Relaxed structures: KLuW2O8

One point defect at a time was put into KLuW2O8: O vacancy (site 2 of 4); O vacancy (site 4 of 4); K interstitial. The perfect cell has 24 atoms. Its lattice was held, and the atoms relaxed.

KLuW2O8 (C2/c), relaxed in r2SCAN+D3(BJ)-ATM:
{"group": "C2/c", "cell": {"a": 10.591, "b": 10.209, "c": 7.458, "beta": 130.73}, "sites": [["K", "4e", 0, 0.2008, 0.75], ["Lu", "4e", 0, 0.2272, 0.25], ["O", "8f", 0.0224, 0.3901, 0.4678], ["O", "8f", 0.1244, 0.0841, 0.188], ["O", "8f", 0.1921, 0.4235, 0.9455], ["O", "8f", 0.2213, 0.1584, 0.6215], ["W", "8f", 0.1981, 0.4997, 0.7353]]}

A neutral O vacancy (site 2 of 4) in KLuW2O8 (C2/c), 24-atom cell, spin-polarized, relaxed in r2SCAN:
23
Lattice="5.3176 -5.1234 0.0089 5.3176 5.1234 0.0089 -4.9037 0 5.6485" pbc="T T T"
O 3.015 -0.708 0.231
O 5.018 1.152 0.31
O 1.749 1.609 0.57
O 0.437 -0.9 1.014
K 4.048 -2.98 1.345
W 1.906 0.019 1.437
W 6.305 0.024 1.406
Lu 4.085 2.815 1.446
O 7.761 -0.95 1.809
O 6.733 1.549 2.267
O 5.16 -0.715 2.571
O 3.186 1.143 2.646
O 2.41 -1.082 2.996
O 0.327 0.883 3.052
O -0.534 -1.746 3.48
W 3.789 -0.014 4.147
K 1.611 3.004 4.242
Lu 1.484 -2.694 4.251
W -0.379 -0.065 4.386
O 5.279 0.861 4.614
O 3.94 -1.653 4.924
O 2.702 0.724 5.37
O 0.777 -1.172 5.589

A neutral O vacancy (site 2 of 4) in KLuW2O8 (C2/c), 24-atom cell, spin-polarized, relaxed in PBEsol:
23
Lattice="5.3155 -5.1235 0.0182 5.3155 5.1235 0.0182 -4.8918 0 5.6058" pbc="T T T"
O 3.01 -0.649 0.196
O 5.034 1.149 0.294
O 1.741 1.628 0.57
O 0.437 -0.933 1.002
K 4.046 -2.948 1.352
W 1.879 0.032 1.444
W 6.333 0.045 1.401
Lu 4.074 2.801 1.426
O 7.756 -0.981 1.822
O 6.766 1.557 2.279
O 5.161 -0.679 2.579
O 3.176 1.149 2.639
O 2.428 -1.087 2.978
O 0.327 0.845 3.027
O -0.537 -1.747 3.453
W 3.813 -0.021 4.116
Lu 1.513 -2.69 4.239
K 1.607 2.976 4.213
W -0.388 -0.099 4.378
O 5.278 0.901 4.602
O 3.954 -1.665 4.903
O 2.712 0.698 5.368
O 0.774 -1.177 5.559

A neutral O vacancy (site 2 of 4) in KLuW2O8 (C2/c), 24-atom cell, spin-polarized, relaxed in r2SCAN+D3(BJ)-ATM:
23
Lattice="5.2953 -5.1047 0.0121 5.2953 5.1047 0.0121 -4.8797 0 5.6404" pbc="T T T"
O 2.997 -0.707 0.23
O 4.993 1.15 0.304
O 1.752 1.616 0.586
O 0.423 -0.892 1.008
K 4.032 -2.974 1.345
W 1.892 0.018 1.441
W 6.279 0.03 1.405
Lu 4.064 2.801 1.448
O 7.741 -0.928 1.82
O 6.69 1.559 2.262
O 5.138 -0.719 2.569
O 3.175 1.14 2.655
O 2.403 -1.083 2.99
O 0.328 0.878 3.044
O -0.532 -1.749 3.481
W 3.782 -0.015 4.146
K 1.606 2.997 4.238
Lu 1.501 -2.689 4.254
W -0.382 -0.069 4.379
O 5.28 0.843 4.617
O 3.911 -1.659 4.917
O 2.699 0.729 5.369
O 0.78 -1.169 5.583

A neutral O vacancy (site 4 of 4) in KLuW2O8 (C2/c), 24-atom cell, relaxed in r2SCAN:
23
Lattice="5.3176 -5.1234 0.0089 5.3176 5.1234 0.0089 -4.9037 0 5.6485" pbc="T T T"
O 2.952 -0.651 0.228
O 4.955 1.113 0.182
O 0.296 -0.77 1.024
W 6.274 -0.031 1.345
K 4.095 -3.048 1.415
Lu 4.13 2.772 1.446
W 1.874 -0.134 1.543
O 7.747 -0.949 1.781
O 6.434 1.616 2.149
O 5.18 -0.776 2.543
O 3.264 1.093 2.641
O 2.501 -1.123 3.085
O 0.605 0.739 3.144
O -0.696 -1.605 3.521
O -2 0.944 3.829
Lu 1.648 -2.799 4.201
W 3.829 0.022 4.195
K 1.634 3.033 4.225
W -0.538 0.024 4.32
O 5.34 0.903 4.597
O 3.972 -1.609 5.014
O 2.738 0.786 5.39
O 0.812 -1.167 5.501

A neutral O vacancy (site 4 of 4) in KLuW2O8 (C2/c), 24-atom cell, relaxed in PBEsol:
23
Lattice="5.3155 -5.1235 0.0182 5.3155 5.1235 0.0182 -4.8918 0 5.6058" pbc="T T T"
O 2.956 -0.63 0.225
O 4.963 1.121 0.189
O 0.31 -0.803 1.012
W 6.279 -0.014 1.341
K 4.105 -3.03 1.415
Lu 4.115 2.767 1.439
W 1.869 -0.133 1.553
O 7.732 -0.972 1.779
O 6.447 1.622 2.163
O 5.171 -0.749 2.557
O 3.251 1.092 2.625
O 2.515 -1.131 3.067
O 0.625 0.717 3.103
O -0.718 -1.606 3.485
O -1.979 0.971 3.797
Lu 1.664 -2.8 4.19
W 3.85 0.019 4.171
K 1.64 3.013 4.196
W -0.536 0.015 4.295
O 5.344 0.928 4.594
O 3.988 -1.611 4.995
O 2.737 0.77 5.374
O 0.806 -1.168 5.466

A neutral O vacancy (site 4 of 4) in KLuW2O8 (C2/c), 24-atom cell, relaxed in r2SCAN+D3(BJ)-ATM:
23
Lattice="5.2953 -5.1047 0.0121 5.2953 5.1047 0.0121 -4.8797 0 5.6404" pbc="T T T"
O 2.944 -0.664 0.23
O 4.934 1.112 0.181
O 0.285 -0.748 1.018
W 6.252 -0.027 1.349
K 4.08 -3.042 1.416
Lu 4.118 2.762 1.448
W 1.867 -0.129 1.539
O 7.725 -0.935 1.793
O 6.4 1.622 2.147
O 5.158 -0.777 2.546
O 3.251 1.093 2.644
O 2.492 -1.12 3.078
O 0.602 0.746 3.14
O -0.675 -1.609 3.519
O -2 0.926 3.819
Lu 1.643 -2.785 4.2
W 3.814 0.019 4.193
K 1.63 3.028 4.222
W -0.535 0.022 4.316
O 5.328 0.89 4.597
O 3.946 -1.615 5.01
O 2.728 0.788 5.39
O 0.815 -1.166 5.503

A neutral K interstitial in KLuW2O8 (C2/c), 24-atom cell, relaxed in r2SCAN:
25
Lattice="5.3176 -5.1234 0.0089 5.3176 5.1234 0.0089 -4.9037 0 5.6485" pbc="T T T"
O 5.098 1.196 0.098
O 3.08 -0.38 0.331
O 1.551 1.702 0.699
O 0.541 -0.971 1.001
W 6.439 -0.015 1.204
Lu 4.205 2.783 1.425
W 1.841 0.152 1.58
O 7.786 -1.052 1.829
K 4.418 -2.97 1.891
O 6.578 1.591 2.07
O 5.202 -0.645 2.522
O 3.23 1.183 2.689
O 2.513 -1.189 2.94
O 0.592 0.697 3.119
O -0.67 -1.58 3.51
O -2.021 0.969 3.857
K 1.305 3.076 3.92
W 3.949 -0.201 3.992
Lu 1.547 -2.783 4.209
W -0.583 0.042 4.407
O 5.215 0.964 4.606
O 4.176 -1.76 4.897
O 2.701 0.319 5.321
K -1.979 -2.613 5.448
O 0.647 -1.207 5.552

A neutral K interstitial in KLuW2O8 (C2/c), 24-atom cell, relaxed in PBEsol:
25
Lattice="5.3155 -5.1235 0.0182 5.3155 5.1235 0.0182 -4.8918 0 5.6058" pbc="T T T"
O 5.105 1.192 0.103
O 3.074 -0.364 0.304
O 1.545 1.701 0.68
O 0.575 -1.014 0.993
W 6.433 -0.021 1.199
Lu 4.224 2.775 1.423
W 1.827 0.16 1.593
O 7.789 -1.056 1.809
K 4.475 -2.962 1.883
O 6.56 1.589 2.08
O 5.218 -0.65 2.532
O 3.243 1.178 2.663
O 2.541 -1.196 2.926
O 0.597 0.666 3.083
O -0.708 -1.587 3.496
O -2.002 1.027 3.81
K 1.326 3.036 3.869
W 3.96 -0.193 3.976
Lu 1.547 -2.781 4.179
W -0.613 0.03 4.394
O 5.2 0.998 4.597
O 4.22 -1.733 4.906
O 2.695 0.329 5.278
K -2.028 -2.607 5.501
O 0.66 -1.209 5.516

A neutral K interstitial in KLuW2O8 (C2/c), 24-atom cell, relaxed in r2SCAN+D3(BJ)-ATM:
25
Lattice="5.2953 -5.1047 0.0121 5.2953 5.1047 0.0121 -4.8797 0 5.6404" pbc="T T T"
O 5.077 1.197 0.096
O 3.07 -0.385 0.337
O 1.562 1.711 0.703
O 0.521 -0.945 0.993
W 6.414 -0.012 1.21
Lu 4.184 2.771 1.426
W 1.833 0.156 1.577
O 7.763 -1.036 1.848
K 4.381 -2.967 1.891
O 6.543 1.596 2.071
O 5.177 -0.651 2.521
O 3.22 1.183 2.698
O 2.494 -1.185 2.933
O 0.594 0.714 3.118
O -0.638 -1.579 3.5
O -2.024 0.939 3.848
K 1.302 3.085 3.935
W 3.934 -0.21 3.988
Lu 1.546 -2.773 4.208
W -0.57 0.042 4.401
O 5.21 0.941 4.611
O 4.137 -1.775 4.887
O 2.693 0.316 5.323
K -1.944 -2.608 5.415
O 0.644 -1.206 5.554
